CsRbLi2Br2Cl2 (Amm2)

This crystal was built from CsRbLi2Br4 (Amm2) by replacing 50% of the Br by Cl in an ordered pattern.

Method
Structure relaxed by HSE06 in our DFT code. Relaxed separately: r2SCAN (our DFT code) and the machine-learned potential PET-OMat-S.

Computing times, on virtual CPUs of a shared AMD EPYC server
Method | k-points | One run
HSE06 (our DFT code) | 3×6×6 | 87 s on 2 CPUs
r2SCAN (our DFT code) | 3×6×6 | 63 s on 1 CPU
rSCAN (VASP) | 3×6×6 | not given
MS1 (VASP) | 3×6×6 | not given
DD-RSH-CAM (VASP) | 2×3×3 | not given
PET-OMat-S | n/a | under 1 s on 1 CPU
One run is the wall time to compute the 8-atom cell from scratch, at fixed geometry with those k-points, plus any analysis of its bands, orbitals and charges, which differs between methods. One run of DD-RSH-CAM (VASP) leaves out the run for its permittivity.

The formation energy's elemental references include the Br2 molecule.

Structure
{"space_group": "Amm2 (No. 38)", "abc_angstrom": [7.807, 4.216, 15.26], "angles": [90, 90, 90], "sites": [["Li", "2a", 0, 0, 0.7393], ["Li", "2b", 0.5, 0, 0.5283], ["Cl", "2a", 0, 0, 0.3168], ["Cl", "2b", 0.5, 0, 0.9458], ["Br", "4c", 0.2561, 0, 0.638], ["Rb", "2b", 0.5, 0, 0.27], ["Cs", "2a", 0, 0, 0.9982]]}

Cs has 4 Br at 3.60 and 2 Cl at 3.48 Å; Rb has 4 Br at 3.48 and 2 Cl at 3.41 Å; Li has 2 Br at 2.53 to 2.54 and 2 Cl at 2.42 to 2.46 Å.

Properties
Method | Band gap (eV) | Formation energy (eV/atom) | Volume per atom (Å³) | Harmonic-mean electron mass (m_e)
HSE06 | 5.60 | −1.914 | 31.39 | n/a
r2SCAN | 5.06 | −2.050 | 30.89 | 0.434
PET-OMat-S | n/a | −1.897 | 31.95 | n/a

In HSE06 the gap is direct. The hybrid DD-RSH-CAM in the program VASP disagrees on the band gap, giving 7.81 eV.

Stability
At 0 K, HSE06 finds it unstable, with imaginary vibration at the zone centre (down to 25i cm⁻¹).